Relaxed structures: TaW5Mo

In TaW5Mo, every Mo atom was replaced by Ti, Cr, Nb or Re. Each began in the structure of TaW5Mo, and the atoms and the lattice relaxed within its symmetry.

TaW5Mo (Fmm2), relaxed in GAM (VASP):
{"group": "Fmm2", "cell": {"a": 3.183, "b": 4.515, "c": 31.492}, "sites": [["Mo", "4a", 0, 0, 0.8575], ["Ta", "4a", 0, 0, 0.1429], ["W", "4a", 0, 0, 0.2869], ["W", "4a", 0, 0, 0.4281], ["W", "4a", 0, 0, 0.5695], ["W", "4a", 0, 0, 0.7163], ["W", "4a", 0, 0, 0.9989]]}

TaW5Ti (Fmm2), relaxed in PBEsol (our DFT code):
{"group": "Fmm2", "cell": {"a": 3.163, "b": 4.501, "c": 31.292}, "sites": [["Ta", "4a", 0, 0, 0.8572], ["Ti", "4a", 0, 0, 0.1425], ["W", "4a", 0, 0, 0.001], ["W", "4a", 0, 0, 0.2838], ["W", "4a", 0, 0, 0.4305], ["W", "4a", 0, 0, 0.5714], ["W", "4a", 0, 0, 0.7137]]}

TaW5Ti (Fmm2), relaxed in GAM (VASP):
{"group": "Fmm2", "cell": {"a": 3.184, "b": 4.523, "c": 31.569}, "sites": [["Ta", "4a", 0, 0, 0.8574], ["Ti", "4a", 0, 0, 0.1424], ["W", "4a", 0, 0, 0.0007], ["W", "4a", 0, 0, 0.2841], ["W", "4a", 0, 0, 0.4304], ["W", "4a", 0, 0, 0.5709], ["W", "4a", 0, 0, 0.714]]}

TaW5Ti (Fmm2), relaxed in HSE06 (our DFT code):
{"group": "Fmm2", "cell": {"a": 3.181, "b": 4.517, "c": 31.363}, "sites": [["Ta", "4a", 0, 0, 0.1428], ["Ti", "4a", 0, 0, 0.8575], ["W", "4a", 0, 0, 0.2862], ["W", "4a", 0, 0, 0.4289], ["W", "4a", 0, 0, 0.5693], ["W", "4a", 0, 0, 0.7163], ["W", "4a", 0, 0, 0.9991]]}

TaW5Cr (Fmm2), relaxed in PBEsol (our DFT code):
{"group": "Fmm2", "cell": {"a": 3.138, "b": 4.453, "c": 30.754}, "sites": [["Cr", "4a", 0, 0, 0.1425], ["Ta", "4a", 0, 0, 0.8562], ["W", "4a", 0, 0, 0.004], ["W", "4a", 0, 0, 0.2808], ["W", "4a", 0, 0, 0.4315], ["W", "4a", 0, 0, 0.5765], ["W", "4a", 0, 0, 0.7083]]}

TaW5Cr (Fmm2), relaxed in GAM (VASP):
{"group": "Fmm2", "cell": {"a": 3.158, "b": 4.481, "c": 30.944}, "sites": [["Cr", "4a", 0, 0, 0.1425], ["Ta", "4a", 0, 0, 0.8563], ["W", "4a", 0, 0, 0.0037], ["W", "4a", 0, 0, 0.2812], ["W", "4a", 0, 0, 0.4313], ["W", "4a", 0, 0, 0.576], ["W", "4a", 0, 0, 0.709]]}

TaW5Cr (Fmm2), relaxed in HSE06 (our DFT code):
{"group": "Fmm2", "cell": {"a": 3.147, "b": 4.471, "c": 30.843}, "sites": [["Cr", "4a", 0, 0, 0.1424], ["Ta", "4a", 0, 0, 0.8563], ["W", "4a", 0, 0, 0.004], ["W", "4a", 0, 0, 0.2807], ["W", "4a", 0, 0, 0.4319], ["W", "4a", 0, 0, 0.5767], ["W", "4a", 0, 0, 0.708]]}

TaW5Nb (Fmm2), relaxed in PBEsol (our DFT code):
{"group": "Fmm2", "cell": {"a": 3.18, "b": 4.507, "c": 31.532}, "sites": [["Nb", "4a", 0, 0, 0.1425], ["Ta", "4a", 0, 0, 0.8575], ["W", "4a", 0, 0, 0.2849], ["W", "4a", 0, 0, 0.4301], ["W", "4a", 0, 0, 0.5697], ["W", "4a", 0, 0, 0.7153], ["W", "4a", 0, 0, 0]]}

TaW5Nb (Fmm2), relaxed in GAM (VASP):
{"group": "Fmm2", "cell": {"a": 3.194, "b": 4.541, "c": 31.75}, "sites": [["Nb", "4a", 0, 0, 0.1425], ["Ta", "4a", 0, 0, 0.8576], ["W", "4a", 0, 0, 0.285], ["W", "4a", 0, 0, 0.43], ["W", "4a", 0, 0, 0.5697], ["W", "4a", 0, 0, 0.7154], ["W", "4a", 0, 0, 0.9999]]}

TaW5Nb (Fmm2), relaxed in HSE06 (our DFT code):
{"group": "Fmm2", "cell": {"a": 3.191, "b": 4.523, "c": 31.618}, "sites": [["Nb", "4a", 0, 0, 0.1424], ["Ta", "4a", 0, 0, 0.8576], ["W", "4a", 0, 0, 0.2847], ["W", "4a", 0, 0, 0.4303], ["W", "4a", 0, 0, 0.5695], ["W", "4a", 0, 0, 0.7154], ["W", "4a", 0, 0, 0]]}

TaW5Re (Fmm2), relaxed in PBEsol (our DFT code):
{"group": "Fmm2", "cell": {"a": 3.151, "b": 4.48, "c": 31.268}, "sites": [["Re", "4a", 0, 0, 0.8574], ["Ta", "4a", 0, 0, 0.143], ["W", "4a", 0, 0, 0.2876], ["W", "4a", 0, 0, 0.4275], ["W", "4a", 0, 0, 0.5693], ["W", "4a", 0, 0, 0.7169], ["W", "4a", 0, 0, 0.9984]]}

TaW5Re (Fmm2), relaxed in HSE06 (our DFT code):
{"group": "Fmm2", "cell": {"a": 3.159, "b": 4.491, "c": 31.39}, "sites": [["Re", "4a", 0, 0, 0.8574], ["Ta", "4a", 0, 0, 0.143], ["W", "4a", 0, 0, 0.2877], ["W", "4a", 0, 0, 0.4275], ["W", "4a", 0, 0, 0.569], ["W", "4a", 0, 0, 0.7172], ["W", "4a", 0, 0, 0.9982]]}
